Relaxed structures: Sn2SeTe

A uniaxial stress strained Sn2SeTe along [100]. Positive strain is tensile. Indices refer to the conventional cell of the ordered crystal (Pmn21). The atoms and the rest of the lattice relaxed, so that the only stress is the imposed one.

Sn2SeTe (Pmn21), relaxed in r2SCAN+rVV10 (VASP):
{"group": "Pmn2_1", "cell": {"a": 4.272, "b": 11.89, "c": 4.731}, "sites": [["Se", "2a", 0, 0.9001, 0.5064], ["Sn", "2a", 0, 0.1252, 0.3846], ["Sn", "2a", 0, 0.6393, 0.0923], ["Te", "2a", 0, 0.3915, 0.0167]]}

Sn2SeTe (Pmn21), relaxed in rev-vdW-DF2 (VASP):
{"group": "Pmn2_1", "cell": {"a": 4.337, "b": 11.957, "c": 4.618}, "sites": [["Se", "2a", 0, 0.8955, 0.4942], ["Sn", "2a", 0, 0.1235, 0.3926], ["Sn", "2a", 0, 0.6401, 0.0859], ["Te", "2a", 0, 0.3908, 0.0272]]}

Sn2SeTe (Pmn21), +0.8% uniaxial strain along [100], relaxed in r2SCAN+rVV10 (VASP):
{"group": "Pmn2_1", "cell": {"a": 4.306, "b": 11.896, "c": 4.698}, "sites": [["Se", "2a", 0, 0.8998, 0.5071], ["Sn", "2a", 0, 0.1247, 0.3867], ["Sn", "2a", 0, 0.6388, 0.09], ["Te", "2a", 0, 0.3912, 0.0162]]}

Sn2SeTe (Pmn21), +0.8% uniaxial strain along [100], relaxed in rev-vdW-DF2 (VASP):
{"group": "Pmn2_1", "cell": {"a": 4.372, "b": 11.961, "c": 4.59}, "sites": [["Se", "2a", 0, 0.8951, 0.4946], ["Sn", "2a", 0, 0.123, 0.3942], ["Sn", "2a", 0, 0.6395, 0.0842], ["Te", "2a", 0, 0.3904, 0.027]]}

Sn2SeTe (Pmn21), +1.6% uniaxial strain along [100], relaxed in r2SCAN+rVV10 (VASP):
{"group": "Pmn2_1", "cell": {"a": 4.34, "b": 11.903, "c": 4.665}, "sites": [["Se", "2a", 0, 0.8995, 0.5073], ["Sn", "2a", 0, 0.1241, 0.3884], ["Sn", "2a", 0, 0.6383, 0.0884], ["Te", "2a", 0, 0.3911, 0.016]]}

Sn2SeTe (Pmn21), +1.6% uniaxial strain along [100], relaxed in rev-vdW-DF2 (VASP):
{"group": "Pmn2_1", "cell": {"a": 4.407, "b": 11.964, "c": 4.561}, "sites": [["Se", "2a", 0, 0.8946, 0.4951], ["Sn", "2a", 0, 0.1223, 0.3961], ["Sn", "2a", 0, 0.6387, 0.0822], ["Te", "2a", 0, 0.3898, 0.0266]]}

Sn2SeTe (Pmn21), +2.4% uniaxial strain along [100], relaxed in r2SCAN+rVV10 (VASP):
{"group": "Pmn2_1", "cell": {"a": 4.374, "b": 11.911, "c": 4.634}, "sites": [["Se", "2a", 0, 0.8991, 0.5081], ["Sn", "2a", 0, 0.1235, 0.3907], ["Sn", "2a", 0, 0.6377, 0.0859], ["Te", "2a", 0, 0.3908, 0.0153]]}

Sn2SeTe (Pmn21), +2.4% uniaxial strain along [100], relaxed in rev-vdW-DF2 (VASP):
{"group": "Pmn2_1", "cell": {"a": 4.441, "b": 11.968, "c": 4.532}, "sites": [["Se", "2a", 0, 0.8942, 0.4961], ["Sn", "2a", 0, 0.1217, 0.3988], ["Sn", "2a", 0, 0.6378, 0.0793], ["Te", "2a", 0, 0.3892, 0.0258]]}

Sn2SeTe (Pmn21), +2.4% uniaxial strain along [100], other dimensions held, relaxed in r2SCAN+rVV10 (VASP):
{"group": "Pmn2_1", "cell": {"a": 4.374, "b": 11.89, "c": 4.731}, "sites": [["Se", "2a", 0, 0.8996, 0.5114], ["Sn", "2a", 0, 0.1237, 0.385], ["Sn", "2a", 0, 0.6378, 0.0919], ["Te", "2a", 0, 0.3909, 0.0117]]}

Sn2SeTe (Pmn21), +2.4% uniaxial strain along [100], other dimensions held, relaxed in rev-vdW-DF2 (VASP):
{"group": "Pmn2_1", "cell": {"a": 4.441, "b": 11.958, "c": 4.618}, "sites": [["Se", "2a", 0, 0.895, 0.4991], ["Sn", "2a", 0, 0.122, 0.3925], ["Sn", "2a", 0, 0.6378, 0.0854], ["Te", "2a", 0, 0.3894, 0.023]]}
